Relaxed structures: MgZn2S3

One point defect at a time was put into MgZn2S3: S vacancy (site 1 of 6); Zn vacancy (site 1 of 4); Zn vacancy (site 2 of 4). The perfect cell has 36 atoms. Its lattice was held, and the atoms relaxed.

MgZn2S3 (Cm), relaxed in PBE:
{"group": "Cm", "cell": {"a": 6.767, "b": 3.907, "c": 19.314, "beta": 96.71}, "sites": [["Mg", "2a", 0.0556, 0.5, 0.6667], ["Mg", "2a", 0.3889, 0, 0.1665], ["S", "2a", 0.0404, 0, 0.121], ["S", "2a", 0.0985, 0.5, 0.7956], ["S", "2a", 0.207, 0, 0.6208], ["S", "2a", 0.3195, 0.5, 0.4584], ["S", "2a", 0.3195, 0, 0.9586], ["S", "2a", 0.4317, 0, 0.2954], ["Zn", "2a", 0.1659, 0, 0.4978], ["Zn", "2a", 0.2784, 0.5, 0.3355], ["Zn", "2a", 0.2785, 0, 0.8357], ["Zn", "2a", 0.4994, 0.5, 0.9982]]}

A neutral S vacancy (site 1 of 6) in MgZn2S3 (Cm), 36-atom cell, relaxed in PBE:
35
Lattice="5.8602 -3.3834 0 -5.8602 -3.3834 0 0 2.2556 -19.1822" pbc="T T T"
Zn 2.005 -1.168 -19.143
Zn -0.052 2.216 -19.143
Zn -1.953 -1.289 -19.041
S 1.953 -3.444 -18.38
S 0 -0.06 -18.38
S 3.907 -0.133 -18.214
Zn 1.628 -3.527 -16.098
Zn 0.325 -0.143 -16.098
Zn 3.907 -0.762 -15.691
S -3.848 -2.242 -15.224
S -0.059 -2.242 -15.224
Mg 3.907 -2.051 -13.08
Mg -3.92 -2.135 -12.759
Mg 0.013 -2.135 -12.759
S 2.026 -3.225 -11.985
S -0.073 0.158 -11.985
S -1.953 -3.28 -11.922
Zn -1.953 -3.313 -9.573
Zn 1.981 -3.281 -9.613
Zn -0.028 0.103 -9.613
S 0.019 -4.42 -8.825
S -1.953 -1.048 -8.814
S 1.934 -1.037 -8.825
Zn 0.01 -4.46 -6.461
Zn -1.953 -1.077 -6.453
Zn 1.943 -1.076 -6.461
S -3.903 -2.212 -5.659
S -0.004 -2.212 -5.659
S 3.907 -2.202 -5.683
Mg -3.892 -2.291 -3.174
Mg -0.015 -2.291 -3.174
Mg 3.907 -2.268 -3.204
S 1.96 -3.409 -2.312
S -0.007 -0.026 -2.312
S -1.953 -3.428 -2.244

A neutral Zn vacancy (site 1 of 4) in MgZn2S3 (Cm), 36-atom cell, spin-polarized, relaxed in PBE:
35
Lattice="5.8602 -3.3834 0 -5.8602 -3.3834 0 0 2.2556 -19.1822" pbc="T T T"
Zn 0 -4.509 -19.136
Zn -1.955 -1.129 -19.14
Zn 1.955 -1.129 -19.14
S -1.954 -3.383 -18.376
S 1.954 -3.383 -18.376
S 0 -0.001 -18.388
Zn -1.954 -3.383 -16.004
Zn 1.954 -3.383 -16.004
Zn 0 0 -16.022
S -3.912 -2.258 -15.252
S 3.912 -2.258 -15.252
S 0 -2.249 -15.253
Mg -3.955 -2.285 -12.752
Mg 3.955 -2.285 -12.752
Mg 0 -2.201 -12.753
S -1.953 -3.385 -11.943
S 1.953 -3.385 -11.943
S 0 -0.002 -11.812
Zn -1.953 -3.384 -9.615
Zn 1.953 -3.384 -9.615
S 0 -4.387 -8.793
S -2.063 -1.191 -8.792
S 2.063 -1.191 -8.792
Zn 0 -4.51 -6.475
Zn -1.952 -1.126 -6.475
Zn 1.952 -1.126 -6.475
S -3.916 -2.26 -5.677
S 3.916 -2.26 -5.677
S 0 -2.243 -5.675
Mg -3.908 -2.256 -3.195
Mg 0 -2.254 -3.191
Mg 3.908 -2.256 -3.195
S -1.954 -3.384 -2.323
S 1.954 -3.384 -2.323
S 0 0.002 -2.317

A neutral Zn vacancy (site 2 of 4) in MgZn2S3 (Cm), 36-atom cell, spin-polarized, relaxed in PBE:
35
Lattice="5.8602 -3.3834 0 -5.8602 -3.3834 0 0 2.2556 -19.1822" pbc="T T T"
Zn -1.921 -1.111 -19.128
Zn 1.921 -1.111 -19.128
Zn 0 2.216 -19.126
S -1.954 -3.385 -18.417
S 1.954 -3.385 -18.417
S 0 -0.003 -18.375
Zn -1.956 -3.385 -16.069
Zn 1.956 -3.385 -16.069
S 0 -2.395 -15.261
S -3.795 -2.19 -15.263
S 3.795 -2.19 -15.263
Mg 0 -2.259 -12.802
Mg -3.901 -2.25 -12.805
Mg 3.901 -2.25 -12.805
S -1.954 -3.381 -11.894
S 1.954 -3.381 -11.894
S 0 0.003 -11.92
Zn 0 0.001 -9.567
Zn -1.953 -3.382 -9.547
Zn 1.953 -3.382 -9.547
S 0 -4.513 -8.786
S -1.952 -1.125 -8.786
S 1.952 -1.125 -8.786
Zn 0 -4.512 -6.432
Zn -1.953 -1.125 -6.432
Zn 1.953 -1.125 -6.432
S -3.906 -2.254 -5.656
S 0 -2.255 -5.662
S 3.906 -2.254 -5.656
Mg -3.907 -2.257 -3.179
Mg 0 -2.257 -3.187
Mg 3.907 -2.257 -3.179
S -1.95 -3.383 -2.317
S 1.95 -3.383 -2.317
S 0 -0.005 -2.316
